Relaxed structures: Pb3SnTi2O9

Hydrostatic pressure was applied to Pb3SnTi2O9. The atoms and the lattice relaxed at each pressure.

Pb3SnTi2O9 (Cmmm), unstable to distortion according to a learned potential, relaxed in LAK (VASP):
{"group": "Cmmm", "cell": {"a": 5.682, "b": 17.033, "c": 4.02}, "sites": [["O", "2a", 0, 0, 0], ["O", "4f", 0.25, 0.25, 0.5], ["O", "4i", 0, 0.3283, 0], ["O", "8q", 0.2412, 0.4148, 0.5], ["Pb", "2b", 0, 0.5, 0], ["Pb", "4i", 0, 0.1751, 0], ["Sn", "2d", 0, 0, 0.5], ["Ti", "4j", 0, 0.334, 0.5]]}

Pb3SnTi2O9 (Cmmm), at 1.5 GPa, relaxed in r2SCAN (VASP):
{"group": "Cmmm", "cell": {"a": 5.626, "b": 16.865, "c": 3.986}, "sites": [["O", "2a", 0, 0, 0], ["O", "4f", 0.25, 0.25, 0.5], ["O", "4i", 0, 0.3282, 0], ["O", "8q", 0.2405, 0.4145, 0.5], ["Pb", "2b", 0, 0.5, 0], ["Pb", "4i", 0, 0.175, 0], ["Sn", "2d", 0, 0, 0.5], ["Ti", "4j", 0, 0.3339, 0.5]]}

Pb3SnTi2O9 (Cmmm), at 1.5 GPa, relaxed in PBEsol (VASP):
{"group": "Cmmm", "cell": {"a": 5.604, "b": 16.802, "c": 3.974}, "sites": [["O", "2a", 0, 0, 0], ["O", "4f", 0.25, 0.25, 0.5], ["O", "4i", 0, 0.3279, 0], ["O", "8q", 0.24, 0.4142, 0.5], ["Pb", "2b", 0, 0.5, 0], ["Pb", "4i", 0, 0.175, 0], ["Sn", "2d", 0, 0, 0.5], ["Ti", "4j", 0, 0.3336, 0.5]]}

Pb3SnTi2O9 (Cmmm), at 3 GPa, relaxed in r2SCAN (VASP):
{"group": "Cmmm", "cell": {"a": 5.611, "b": 16.819, "c": 3.976}, "sites": [["O", "2a", 0, 0, 0], ["O", "4f", 0.25, 0.25, 0.5], ["O", "4i", 0, 0.3283, 0], ["O", "8q", 0.2407, 0.4145, 0.5], ["Pb", "2b", 0, 0.5, 0], ["Pb", "4i", 0, 0.1746, 0], ["Sn", "2d", 0, 0, 0.5], ["Ti", "4j", 0, 0.3337, 0.5]]}

Pb3SnTi2O9 (Cmmm), at 3 GPa, relaxed in PBEsol (VASP):
{"group": "Cmmm", "cell": {"a": 5.589, "b": 16.756, "c": 3.963}, "sites": [["O", "2a", 0, 0, 0], ["O", "4f", 0.25, 0.25, 0.5], ["O", "4i", 0, 0.328, 0], ["O", "8q", 0.2402, 0.4142, 0.5], ["Pb", "2b", 0, 0.5, 0], ["Pb", "4i", 0, 0.1746, 0], ["Sn", "2d", 0, 0, 0.5], ["Ti", "4j", 0, 0.3334, 0.5]]}

Pb3SnTi2O9 (Cmmm), at 4.5 GPa, relaxed in r2SCAN (VASP):
{"group": "Cmmm", "cell": {"a": 5.596, "b": 16.776, "c": 3.966}, "sites": [["O", "2a", 0, 0, 0], ["O", "4f", 0.25, 0.25, 0.5], ["O", "4i", 0, 0.3284, 0], ["O", "8q", 0.2409, 0.4144, 0.5], ["Pb", "2b", 0, 0.5, 0], ["Pb", "4i", 0, 0.1742, 0], ["Sn", "2d", 0, 0, 0.5], ["Ti", "4j", 0, 0.3336, 0.5]]}

Pb3SnTi2O9 (Cmmm), at 4.5 GPa, relaxed in PBEsol (VASP):
{"group": "Cmmm", "cell": {"a": 5.574, "b": 16.712, "c": 3.953}, "sites": [["O", "2a", 0, 0, 0], ["O", "4f", 0.25, 0.25, 0.5], ["O", "4i", 0, 0.3281, 0], ["O", "8q", 0.2404, 0.4142, 0.5], ["Pb", "2b", 0, 0.5, 0], ["Pb", "4i", 0, 0.1741, 0], ["Sn", "2d", 0, 0, 0.5], ["Ti", "4j", 0, 0.3332, 0.5]]}

Pb3SnTi2O9 (Cmmm), at 4.5 GPa, relaxed in LAK (VASP):
{"group": "Cmmm", "cell": {"a": 5.636, "b": 16.898, "c": 3.987}, "sites": [["O", "2a", 0, 0, 0], ["O", "4f", 0.25, 0.25, 0.5], ["O", "4i", 0, 0.3287, 0], ["O", "8q", 0.2417, 0.4147, 0.5], ["Pb", "2b", 0, 0.5, 0], ["Pb", "4i", 0, 0.1741, 0], ["Sn", "2d", 0, 0, 0.5], ["Ti", "4j", 0, 0.3338, 0.5]]}
